Crystal record: AlVN2S (Cm)

This crystal was derived from AlVN2O (Cm; itself made from Si2N2O by substitution) by replacing O by S.

How was it computed?
PBE: plane-wave DFT (VASP), gave the structure
PBE0: hybrid DFT (VASP), at the PBE geometry
PET-OMAD-S: machine-learned potential, relaxed for itself

Computing times, on virtual CPUs of a shared server
Method | k-points | One run
PBE (VASP) | 5×5×5 | 3.2 min on 1 CPU
r2SCAN+rVV10 (VASP) | 5×5×5 | 6.1 min on 2 CPUs
PBE0 (VASP) | 3×3×3 | 4.7 min on 6 CPUs
PET-OMAD-S | n/a | under 1 s on 1 CPU
One run is the wall time to compute the 10-atom cell from scratch, at fixed geometry with those k-points, plus any analysis of its bands, orbitals and charges, which differs between methods.

The PBE0 k-mesh misses a band edge, which was reached by a step of 0.10 eV along the PBE bands. The formation energy's elemental references include the S8 molecule.

Where are the atoms?
data_AlVN2S
_symmetry_space_group_name_H-M 'Cm'
_symmetry_Int_Tables_number 8
_cell_length_a 5.878
_cell_length_b 10.983
_cell_length_c 5.133
_cell_angle_alpha 90
_cell_angle_beta 90.11
_cell_angle_gamma 90
loop_
_atom_site_label
_atom_site_fract_x
_atom_site_fract_y
_atom_site_fract_z
N1 0.1381 0.213 0.6191
N2 0.3837 0.2788 0.1338
S1 0.2444 0 0.1581
S2 0.6889 0 0.6992
Al1 0.3529 0.3226 0.7745
V1 0.1587 0.1881 0.2867

Al has 3 N at 1.90 to 1.92 and 1 S at 2.21 Å; V has 3 N at 1.73 to 1.83 and 1 S at 2.23 Å.

What does the calculation predict?
Property | Method and value
Band gap (eV) | PBE gives 0.60, PBE0 gives 2.09
Formation energy (eV/atom) | PBE gives −0.844
Volume per atom (Å³) | PBE gives 16.57, PET-OMAD-S gives 16.03
Bulk modulus (GPa) | PET-OMAD-S gives 50

In PBE the gap is indirect; the valence edge is mainly S p; the conduction edge is mainly V d.

What is known of its stability?
At 0 K, PBE finds no imaginary vibration at the zone centre.